Orthorhombic RuCu2Al6 from first principles

This crystal was built from RuCu2Al6 (Fmmm; itself made from Al2Cu by substitution) by rearranging the Cu and Ru atoms into a pattern of space group Cmcm.

Structure relaxed by PBEsol in the program VASP. Relaxed separately: the machine-learned potential PET-MAD-S 1.6.

Computing times, on virtual CPUs of a shared server
Method | k-points | One run
PBEsol (VASP) | 5×5×5 | not given
r2SCAN (GPAW) | 5×5×5 | 19 min on 8 CPUs
PET-MAD-S 1.6 | n/a | under 1 s on 1 CPU
One run is the wall time to compute the 18-atom cell from scratch, at fixed geometry with those k-points, plus any analysis of its bands, orbitals and charges, which differs between methods.

The density of states is a broadened average over interpolated bands, and can be 20% or more from the value at the Fermi level itself.

Orthorhombic, Cmcm (No. 63), with a = 5.765 Å, b = 17.468 Å, c = 5.762 Å
Al 16h (0.253, 0.3333, 0.004), 8e (0.252, 0, 0)
Cu 4c (0, 0.2499, 1/4), 4c (0, 0.5853, 1/4)
Ru 4c (0, 0.0823, 3/4)

Formation energy (eV/atom): PBEsol gives −0.211, PET-MAD-S 1.6 gives −0.251
Volume per atom (Å³): PBEsol gives 16.12, PET-MAD-S 1.6 gives 16.23
Bulk modulus (GPa): PET-MAD-S 1.6 gives 104
Density of states within 0.4 eV of E_F (states/eV per atom): PBEsol gives 0.44

It has no band gap in PBEsol, and the states at the Fermi level are mainly Ru d and Al p.

At 0 K, PET-MAD-S 1.6 finds no imaginary vibration in a supercell of 72 atoms.